Relaxed structures: Gd6CoTe2

A uniaxial stress strained Gd6CoTe2 along [0001]. Positive strain is tensile. The atoms and the rest of the lattice relaxed, so that the only stress is the imposed one.

Gd6CoTe2 (P-62m), -1% uniaxial strain along [0001], spin-polarized, relaxed in PBEsol (VASP):
{"group": "P-62m", "cell": {"a": 8.343, "c": 3.832}, "sites": [["Co", "1a", 0, 0, 0], ["Gd", "3f", 0, 0.4053, 0], ["Gd", "3g", 0, 0.7645, 0.5], ["Te", "2d", "1/3", "2/3", 0.5]]}

Gd6CoTe2 (P-62m), -2% uniaxial strain along [0001], spin-polarized, relaxed in PBEsol (VASP):
{"group": "P-62m", "cell": {"a": 8.365, "c": 3.793}, "sites": [["Co", "1a", 0, 0, 0], ["Gd", "3f", 0, 0.4056, 0], ["Gd", "3g", 0, 0.7642, 0.5], ["Te", "2d", "1/3", "2/3", 0.5]]}

Gd6CoTe2 (P-62m), -3% uniaxial strain along [0001], spin-polarized, relaxed in PBEsol (VASP):
{"group": "P-62m", "cell": {"a": 8.387, "c": 3.755}, "sites": [["Co", "1a", 0, 0, 0], ["Gd", "3f", 0, 0.4058, 0], ["Gd", "3g", 0, 0.7639, 0.5], ["Te", "2d", "1/3", "2/3", 0.5]]}

Gd6CoTe2 (P-62m), -3% uniaxial strain along [0001], other dimensions held, spin-polarized, relaxed in PBEsol (VASP):
{"group": "P-62m", "cell": {"a": 8.321, "c": 3.755}, "sites": [["Co", "1a", 0, 0, 0], ["Gd", "3f", 0, 0.4056, 0], ["Gd", "3g", 0, 0.7632, 0.5], ["Te", "2d", "1/3", "2/3", 0.5]]}
